Relaxed structures: MoO3

Biaxial strain was applied to MoO3 in the (100) plane. Positive strain is tensile. The atoms and the rest of the lattice relaxed, so that the only stress is the imposed one.

MoO3 (Cmcm), -1.6% biaxial strain in the (100) plane, relaxed in r2SCAN+rVV10 (VASP):
{"group": "Cmcm", "cell": {"a": 3.759, "b": 13.737, "c": 3.673}, "sites": [["Mo", "4c", 0, 0.1091, 0.75], ["O", "4c", 0, 0.069, 0.25], ["O", "4c", 0, 0.2306, 0.75], ["O", "4c", 0, 0.4115, 0.25]]}

MoO3 (Cmcm), -1.6% biaxial strain in the (100) plane, relaxed in rev-vdW-DF2 (VASP):
{"group": "Cmcm", "cell": {"a": 3.777, "b": 14.187, "c": 3.688}, "sites": [["Mo", "4c", 0, 0.1066, 0.75], ["O", "4c", 0, 0.0676, 0.25], ["O", "4c", 0, 0.2249, 0.75], ["O", "4c", 0, 0.4131, 0.25]]}

MoO3 (Cmcm), -1.6% biaxial strain in the (100) plane, relaxed in LDA (SIESTA):
{"group": "Cmcm", "cell": {"a": 3.745, "b": 13.462, "c": 3.662}, "sites": [["Mo", "4c", 0, 0.1082, 0.75], ["O", "4c", 0, 0.0675, 0.25], ["O", "4c", 0, 0.2333, 0.75], ["O", "4c", 0, 0.4122, 0.25]]}

MoO3 (Cmcm), -0.8% biaxial strain in the (100) plane, relaxed in r2SCAN+rVV10 (VASP):
{"group": "Cmcm", "cell": {"a": 3.754, "b": 13.848, "c": 3.703}, "sites": [["Mo", "4c", 0, 0.1077, 0.25], ["O", "4c", 0, 0.0692, 0.75], ["O", "4c", 0, 0.2283, 0.25], ["O", "4c", 0, 0.4131, 0.75]]}

MoO3 (Cmcm), -0.8% biaxial strain in the (100) plane, relaxed in rev-vdW-DF2 (VASP):
{"group": "Cmcm", "cell": {"a": 3.772, "b": 14.302, "c": 3.718}, "sites": [["Mo", "4c", 0, 0.105, 0.25], ["O", "4c", 0, 0.0677, 0.75], ["O", "4c", 0, 0.2225, 0.25], ["O", "4c", 0, 0.4148, 0.75]]}

MoO3 (Cmcm), -0.8% biaxial strain in the (100) plane, relaxed in LDA (SIESTA):
{"group": "Cmcm", "cell": {"a": 3.74, "b": 13.571, "c": 3.692}, "sites": [["Mo", "4c", 0, 0.1067, 0.25], ["O", "4c", 0, 0.0678, 0.75], ["O", "4c", 0, 0.2309, 0.25], ["O", "4c", 0, 0.4139, 0.75]]}

MoO3 (Cmcm), +0.8% biaxial strain in the (100) plane, relaxed in r2SCAN+rVV10 (VASP):
{"group": "Cmcm", "cell": {"a": 3.745, "b": 14.072, "c": 3.763}, "sites": [["Mo", "4c", 0, 0.1049, 0.25], ["O", "4c", 0, 0.0695, 0.75], ["O", "4c", 0, 0.2234, 0.25], ["O", "4c", 0, 0.4164, 0.75]]}

MoO3 (Cmcm), +0.8% biaxial strain in the (100) plane, relaxed in rev-vdW-DF2 (VASP):
{"group": "Cmcm", "cell": {"a": 3.763, "b": 14.533, "c": 3.778}, "sites": [["Mo", "4c", 0, 0.102, 0.25], ["O", "4c", 0, 0.0678, 0.75], ["O", "4c", 0, 0.2175, 0.25], ["O", "4c", 0, 0.4183, 0.75]]}

MoO3 (Cmcm), +0.8% biaxial strain in the (100) plane, relaxed in LDA (SIESTA):
{"group": "Cmcm", "cell": {"a": 3.73, "b": 13.79, "c": 3.751}, "sites": [["Mo", "4c", 0, 0.104, 0.25], ["O", "4c", 0, 0.0683, 0.75], ["O", "4c", 0, 0.2261, 0.25], ["O", "4c", 0, 0.4172, 0.75]]}

MoO3 (Cmcm), +1.6% biaxial strain in the (100) plane, relaxed in r2SCAN+rVV10 (VASP):
{"group": "Cmcm", "cell": {"a": 3.74, "b": 14.183, "c": 3.792}, "sites": [["Mo", "4c", 0, 0.1034, 0.25], ["O", "4c", 0, 0.0695, 0.75], ["O", "4c", 0, 0.221, 0.25], ["O", "4c", 0, 0.418, 0.75]]}

MoO3 (Cmcm), +1.6% biaxial strain in the (100) plane, relaxed in rev-vdW-DF2 (VASP):
{"group": "Cmcm", "cell": {"a": 3.759, "b": 14.648, "c": 3.808}, "sites": [["Mo", "4c", 0, 0.1005, 0.25], ["O", "4c", 0, 0.0678, 0.75], ["O", "4c", 0, 0.2151, 0.25], ["O", "4c", 0, 0.42, 0.75]]}

MoO3 (Cmcm), +1.6% biaxial strain in the (100) plane, relaxed in LDA (SIESTA):
{"group": "Cmcm", "cell": {"a": 3.726, "b": 13.9, "c": 3.781}, "sites": [["Mo", "4c", 0, 0.1026, 0.25], ["O", "4c", 0, 0.0684, 0.75], ["O", "4c", 0, 0.2237, 0.25], ["O", "4c", 0, 0.4188, 0.75]]}

MoO3 (Cmcm), +1.6% biaxial strain in the (100) plane, other dimensions held, relaxed in r2SCAN+rVV10 (VASP):
{"group": "Cmcm", "cell": {"a": 3.749, "b": 14.183, "c": 3.792}, "sites": [["Mo", "4c", 0, 0.1033, 0.25], ["O", "4c", 0, 0.0693, 0.75], ["O", "4c", 0, 0.2209, 0.25], ["O", "4c", 0, 0.4176, 0.75]]}

MoO3 (Cmcm), +1.6% biaxial strain in the (100) plane, other dimensions held, relaxed in rev-vdW-DF2 (VASP):
{"group": "Cmcm", "cell": {"a": 3.768, "b": 14.648, "c": 3.808}, "sites": [["Mo", "4c", 0, 0.1004, 0.75], ["O", "4c", 0, 0.0675, 0.25], ["O", "4c", 0, 0.215, 0.75], ["O", "4c", 0, 0.4196, 0.25]]}

MoO3 (Cmcm), +1.6% biaxial strain in the (100) plane, other dimensions held, relaxed in LDA (SIESTA):
{"group": "Cmcm", "cell": {"a": 3.735, "b": 13.9, "c": 3.781}, "sites": [["Mo", "4c", 0, 0.1025, 0.25], ["O", "4c", 0, 0.0682, 0.75], ["O", "4c", 0, 0.2237, 0.25], ["O", "4c", 0, 0.4184, 0.75]]}
